Relaxed structures: CdHg3Se3Te

In CdHg3Se3Te, one Te atom in 4 was replaced by S, As or I. All runs used one cell of 32 atoms, in which the atoms and the lattice relaxed.

CdHg3Se3Te (R3m), relaxed in optPBE-vdW (VASP):
{"group": "R3m", "cell": {"a": 9.013, "c": 11.092}, "sites": [["Cd", "3a", 0, 0, 0.0159], ["Hg", "9b", 0.0042, 0.5021, 0.9941], ["Se", "9b", 0.1669, 0.3338, 0.0815], ["Te", "3a", 0, 0, 0.7573]]}

CdHg3Se3Te (R3m), relaxed in r2SCAN+rVV10 (our DFT code):
{"group": "R3m", "cell": {"a": 8.802, "c": 10.827}, "sites": [["Cd", "3a", 0, 0, 0.0161], ["Hg", "9b", 0.0051, 0.5025, 0.9942], ["Se", "9b", 0.1674, 0.3347, 0.0816], ["Te", "3a", 0, 0, 0.7566]]}

CdHg3Se3Te (R3m), relaxed in PBEsol+D3(BJ) (SIESTA):
{"group": "R3m", "cell": {"a": 8.731, "c": 10.734}, "sites": [["Cd", "3a", 0, 0, 0.0208], ["Hg", "9b", 0.0025, 0.5013, 0.9926], ["Se", "9b", 0.1687, 0.3374, 0.0803], ["Te", "3a", 0, 0, 0.7604]]}

S substituting for Te in CdHg3Se3Te (R3m), 1 in 4, relaxed in r2SCAN (our DFT code):
{"group": "R3m", "cell": {"a": 17.609, "c": 10.805}, "sites": [["Cd", "3a", 0, 0, 0.9891], ["Cd", "9b", 0.002, 0.501, 0.0159], ["Hg", "9b", 0.0791, 0.1583, 0.668], ["Hg", "9b", 0.1621, 0.0811, 0.3231], ["Hg", "18c", 0.0835, 0.4119, 0.6647], ["S", "3a", 0, 0, 0.7521], ["Se", "9b", 0.0821, 0.1642, 0.4196], ["Se", "9b", 0.1642, 0.0821, 0.0764], ["Se", "18c", 0.0868, 0.4201, 0.4164], ["Te", "9b", 0.1671, 0.3342, 0.0879]]}

S substituting for Te in CdHg3Se3Te (R3m), 1 in 4, relaxed in PBEsol (our DFT code):
{"group": "R3m", "cell": {"a": 17.462, "c": 10.709}, "sites": [["Cd", "3a", 0, 0, 0.9889], ["Cd", "9b", 0.002, 0.501, 0.0153], ["Hg", "9b", 0.0792, 0.1584, 0.6686], ["Hg", "9b", 0.162, 0.081, 0.324], ["Hg", "18c", 0.0839, 0.4122, 0.6643], ["S", "3a", 0, 0, 0.7518], ["Se", "9b", 0.0821, 0.1642, 0.4197], ["Se", "9b", 0.1642, 0.0821, 0.0767], ["Se", "18c", 0.0866, 0.4199, 0.4161], ["Te", "9b", 0.1671, 0.3341, 0.0877]]}

S substituting for Te in CdHg3Se3Te (R3m), 1 in 4, relaxed in optPBE-vdW (VASP):
{"group": "R3m", "cell": {"a": 17.916, "c": 11.0}, "sites": [["Cd", "3a", 0, 0, 0.9894], ["Cd", "9b", 0.0019, 0.5009, 0.0167], ["Hg", "9b", 0.0791, 0.1582, 0.6676], ["Hg", "9b", 0.1624, 0.0812, 0.3225], ["Hg", "18c", 0.0833, 0.4125, 0.6644], ["S", "3a", 0, 0, 0.7531], ["Se", "9b", 0.0823, 0.1645, 0.4192], ["Se", "9b", 0.164, 0.082, 0.0759], ["Se", "18c", 0.0868, 0.4199, 0.4161], ["Te", "9b", 0.1673, 0.3345, 0.0894]]}

S substituting for Te in CdHg3Se3Te (R3m), 1 in 4, relaxed in r2SCAN+rVV10 (our DFT code):
{"group": "R3m", "cell": {"a": 17.496, "c": 10.739}, "sites": [["Cd", "3a", 0, 0, 0.9895], ["Cd", "9b", 0.0022, 0.5011, 0.0173], ["Hg", "9b", 0.0789, 0.1578, 0.6675], ["Hg", "9b", 0.1624, 0.0812, 0.3218], ["Hg", "18c", 0.083, 0.4117, 0.6646], ["S", "3a", 0, 0, 0.7525], ["Se", "9b", 0.0819, 0.1638, 0.4194], ["Se", "9b", 0.1645, 0.0822, 0.0755], ["Se", "18c", 0.0002, 0.2464, 0.7498], ["Te", "9b", 0.1672, 0.3345, 0.089]]}

S substituting for Te in CdHg3Se3Te (R3m), 1 in 4, relaxed in PBEsol0 (our DFT code):
{"group": "R3m", "cell": {"a": 17.361, "c": 10.631}, "sites": [["Cd", "3a", 0, 0, 0.0108], ["Cd", "9b", 0.1676, 0.3352, 0.3186], ["Hg", "9b", 0.081, 0.1621, 0.6753], ["Hg", "9b", 0.1586, 0.0793, 0.3314], ["Hg", "18c", 0.0049, 0.2543, 0.002], ["S", "3a", 0, 0, 0.2488], ["Se", "9b", 0.0822, 0.1645, 0.923], ["Se", "9b", 0.1642, 0.0821, 0.5804], ["Se", "18c", 0.0867, 0.4198, 0.9172], ["Te", "9b", 0.0007, 0.5004, 0.2463]]}

S substituting for Te in CdHg3Se3Te (R3m), 1 in 4, relaxed in HSE06 (our DFT code):
{"group": "R3m", "cell": {"a": 17.605, "c": 10.779}, "sites": [["Cd", "3a", 0, 0, 0.0108], ["Cd", "9b", 0.1675, 0.3349, 0.3187], ["Hg", "9b", 0.0811, 0.1622, 0.6748], ["Hg", "9b", 0.1589, 0.0794, 0.3315], ["Hg", "18c", 0.0047, 0.2538, 0.0022], ["S", "3a", 0, 0, 0.2489], ["Se", "9b", 0.0822, 0.1644, 0.9226], ["Se", "9b", 0.1644, 0.0822, 0.5804], ["Se", "18c", 0.0865, 0.4196, 0.9173], ["Te", "9b", 0.0007, 0.5003, 0.2465]]}

S substituting for Te in CdHg3Se3Te (R3m), 1 in 4, relaxed in PBEsol+D3(BJ) (SIESTA):
{"group": "R3m", "cell": {"a": 17.343, "c": 10.652}, "sites": [["Cd", "3a", 0, 0, 0.997], ["Cd", "9b", 0.0027, 0.5013, 0.0241], ["Hg", "9b", 0.0772, 0.1543, 0.6668], ["Hg", "9b", 0.1644, 0.0822, 0.321], ["Hg", "18c", 0.0825, 0.4131, 0.6605], ["S", "3a", 0, 0, 0.7593], ["Se", "9b", 0.0809, 0.1617, 0.4191], ["Se", "9b", 0.1664, 0.0832, 0.0749], ["Se", "18c", 0.0021, 0.2473, 0.7467], ["Te", "9b", 0.167, 0.334, 0.0942]]}

As substituting for Te in CdHg3Se3Te (R3m), 1 in 4, spin-polarized, relaxed in r2SCAN (our DFT code):
{"group": "R3m", "cell": {"a": 17.625, "c": 10.833}, "sites": [["As", "3a", 0, 0, 0.7642], ["Cd", "3a", 0, 0, 0.0059], ["Cd", "9b", 0.0004, 0.5002, 0.0159], ["Hg", "9b", 0.076, 0.1521, 0.6676], ["Hg", "9b", 0.163, 0.0815, 0.3285], ["Hg", "18c", 0.0846, 0.4135, 0.6591], ["Se", "9b", 0.0829, 0.1658, 0.4183], ["Se", "9b", 0.1668, 0.0834, 0.081], ["Se", "18c", 0.0012, 0.2485, 0.7463], ["Te", "9b", 0.0008, 0.5004, 0.7546]]}

As substituting for Te in CdHg3Se3Te (R3m), 1 in 4, spin-polarized, relaxed in PBEsol (our DFT code):
{"group": "R3m", "cell": {"a": 17.479, "c": 10.732}, "sites": [["As", "3a", 0, 0, 0.7622], ["Cd", "3a", 0, 0, 0.0036], ["Cd", "9b", 0.0003, 0.5002, 0.015], ["Hg", "9b", 0.0769, 0.1539, 0.668], ["Hg", "9b", 0.1625, 0.0813, 0.3286], ["Hg", "18c", 0.0849, 0.4136, 0.6599], ["Se", "9b", 0.083, 0.1659, 0.4183], ["Se", "9b", 0.1666, 0.0833, 0.081], ["Se", "18c", 0.0012, 0.2485, 0.7466], ["Te", "9b", 0.0006, 0.5003, 0.7542]]}

As substituting for Te in CdHg3Se3Te (R3m), 1 in 4, spin-polarized, relaxed in optPBE-vdW (VASP):
{"group": "R3m", "cell": {"a": 17.933, "c": 11.041}, "sites": [["As", "3a", 0, 0, 0.768], ["Cd", "3a", 0, 0, 0.0099], ["Cd", "9b", 0.0003, 0.5001, 0.0177], ["Hg", "9b", 0.0754, 0.1507, 0.6656], ["Hg", "9b", 0.1643, 0.0822, 0.3277], ["Hg", "18c", 0.0839, 0.4138, 0.6581], ["Se", "9b", 0.083, 0.1659, 0.4175], ["Se", "9b", 0.1672, 0.0836, 0.0808], ["Se", "18c", 0.0011, 0.2484, 0.7458], ["Te", "9b", 0.001, 0.5005, 0.7569]]}

As substituting for Te in CdHg3Se3Te (R3m), 1 in 4, spin-polarized, relaxed in r2SCAN+rVV10 (our DFT code):
{"group": "R3m", "cell": {"a": 17.508, "c": 10.766}, "sites": [["As", "3a", 0, 0, 0.7665], ["Cd", "3a", 0, 0, 0.0084], ["Cd", "9b", 0.0002, 0.5001, 0.0179], ["Hg", "9b", 0.0756, 0.1513, 0.6667], ["Hg", "9b", 0.1636, 0.0818, 0.3279], ["Hg", "18c", 0.0843, 0.4138, 0.6582], ["Se", "9b", 0.0828, 0.1655, 0.4181], ["Se", "9b", 0.1674, 0.0837, 0.0808], ["Se", "18c", 0.0019, 0.2487, 0.7455], ["Te", "9b", 0.001, 0.5005, 0.7561]]}

As substituting for Te in CdHg3Se3Te (R3m), 1 in 4, spin-polarized, relaxed in HSE06 (our DFT code):
{"group": "R3m", "cell": {"a": 17.637, "c": 10.799}, "sites": [["As", "3a", 0, 0, 0.2374], ["Cd", "3a", 0, 0, 0.9958], ["Cd", "9b", 0.167, 0.334, 0.3189], ["Hg", "9b", 0.0815, 0.163, 0.6713], ["Hg", "9b", 0.1524, 0.0762, 0.332], ["Hg", "18c", 0.0046, 0.2536, 0.0064], ["Se", "9b", 0.0835, 0.1671, 0.9188], ["Se", "9b", 0.1656, 0.0828, 0.5822], ["Se", "18c", 0.0856, 0.4181, 0.9196], ["Te", "9b", 0.167, 0.3341, 0.5802]]}

As substituting for Te in CdHg3Se3Te (R3m), 1 in 4, spin-polarized, relaxed in PBEsol+D3(BJ) (SIESTA):
{"group": "R3m", "cell": {"a": 17.317, "c": 10.689}, "sites": [["As", "3a", 0, 0, 0.7792], ["Cd", "3a", 0, 0, 0.0218], ["Cd", "9b", 0.1668, 0.3336, 0.3592], ["Hg", "9b", 0.0735, 0.147, 0.663], ["Hg", "9b", 0.1673, 0.0837, 0.3271], ["Hg", "18c", 0.0836, 0.4149, 0.6532], ["Se", "9b", 0.0819, 0.1637, 0.4172], ["Se", "9b", 0.1703, 0.0851, 0.081], ["Se", "18c", 0.0045, 0.2492, 0.7416], ["Te", "9b", 0.0029, 0.5014, 0.7626]]}

I substituting for Te in CdHg3Se3Te (R3m), 1 in 4, relaxed in r2SCAN (our DFT code):
{"group": "R3m", "cell": {"a": 17.747, "c": 11.006}, "sites": [["Cd", "3a", 0, 0, 0.0186], ["Cd", "9b", 0.1668, 0.3335, 0.3462], ["Hg", "9b", 0.0957, 0.1914, 0.6517], ["Hg", "9b", 0.1641, 0.082, 0.3252], ["Hg", "18c", 0.0845, 0.4162, 0.6638], ["I", "3a", 0, 0, 0.7535], ["Se", "9b", 0.0832, 0.1665, 0.4142], ["Se", "9b", 0.1664, 0.0832, 0.0819], ["Se", "18c", 0.0828, 0.4153, 0.4192], ["Te", "9b", 0.1674, 0.3347, 0.0907]]}

I substituting for Te in CdHg3Se3Te (R3m), 1 in 4, relaxed in PBEsol (our DFT code):
{"group": "R3m", "cell": {"a": 17.592, "c": 10.897}, "sites": [["Cd", "3a", 0, 0, 0.0194], ["Cd", "9b", 0.0001, 0.5, 0.0122], ["Hg", "9b", 0.0943, 0.1885, 0.6532], ["Hg", "9b", 0.1639, 0.0819, 0.3258], ["Hg", "18c", 0.0845, 0.4156, 0.6637], ["I", "3a", 0, 0, 0.7531], ["Se", "9b", 0.0831, 0.1662, 0.4141], ["Se", "9b", 0.1667, 0.0834, 0.0818], ["Se", "18c", 0.083, 0.4154, 0.4189], ["Te", "9b", 0.1672, 0.3344, 0.0901]]}

I substituting for Te in CdHg3Se3Te (R3m), 1 in 4, relaxed in optPBE-vdW (VASP):
{"group": "R3m", "cell": {"a": 18.055, "c": 11.208}, "sites": [["Cd", "3a", 0, 0, 0.0195], ["Cd", "9b", 0.1669, 0.3338, 0.3471], ["Hg", "9b", 0.0949, 0.1897, 0.652], ["Hg", "9b", 0.1645, 0.0822, 0.3247], ["Hg", "18c", 0.0842, 0.4168, 0.6632], ["I", "3a", 0, 0, 0.7547], ["Se", "9b", 0.0834, 0.1668, 0.4137], ["Se", "9b", 0.1663, 0.0831, 0.0814], ["Se", "18c", 0.0827, 0.4151, 0.4188], ["Te", "9b", 0.1675, 0.335, 0.0923]]}

I substituting for Te in CdHg3Se3Te (R3m), 1 in 4, relaxed in r2SCAN+rVV10 (our DFT code):
{"group": "R3m", "cell": {"a": 17.618, "c": 10.946}, "sites": [["Cd", "3a", 0, 0, 0.018], ["Cd", "9b", 0.0001, 0.5001, 0.014], ["Hg", "9b", 0.0953, 0.1906, 0.6511], ["Hg", "9b", 0.1643, 0.0822, 0.3235], ["Hg", "18c", 0.0838, 0.4157, 0.6642], ["I", "3a", 0, 0, 0.7524], ["Se", "9b", 0.0829, 0.1657, 0.4137], ["Se", "9b", 0.1668, 0.0834, 0.0809], ["Se", "18c", 0.0831, 0.4156, 0.4199], ["Te", "9b", 0.1675, 0.3351, 0.0918]]}

I substituting for Te in CdHg3Se3Te (R3m), 1 in 4, relaxed in HSE06 (our DFT code):
{"group": "R3m", "cell": {"a": 17.814, "c": 10.948}, "sites": [["Cd", "3a", 0, 0, 0.019], ["Cd", "9b", 0.1667, 0.3334, 0.3437], ["Hg", "9b", 0.0955, 0.1911, 0.6539], ["Hg", "9b", 0.1633, 0.0817, 0.3283], ["Hg", "18c", 0.0853, 0.4157, 0.6652], ["I", "3a", 0, 0, 0.7513], ["Se", "9b", 0.0832, 0.1665, 0.4148], ["Se", "9b", 0.1664, 0.0832, 0.0822], ["Se", "18c", 0.083, 0.4155, 0.4183], ["Te", "9b", 0.167, 0.3341, 0.0866]]}

I substituting for Te in CdHg3Se3Te (R3m), 1 in 4, relaxed in PBEsol+D3(BJ) (SIESTA):
{"group": "R3m", "cell": {"a": 17.441, "c": 10.865}, "sites": [["Cd", "3a", 0, 0, 0.0214], ["Cd", "9b", 0.0018, 0.5009, 0.0153], ["Hg", "9b", 0.0927, 0.1853, 0.6513], ["Hg", "9b", 0.1653, 0.0827, 0.3214], ["Hg", "18c", 0.0824, 0.4134, 0.6643], ["I", "3a", 0, 0, 0.7529], ["Se", "9b", 0.0818, 0.1635, 0.4123], ["Se", "9b", 0.1683, 0.0842, 0.0789], ["Se", "18c", 0.0842, 0.4165, 0.4205], ["Te", "9b", 0.1673, 0.3346, 0.093]]}
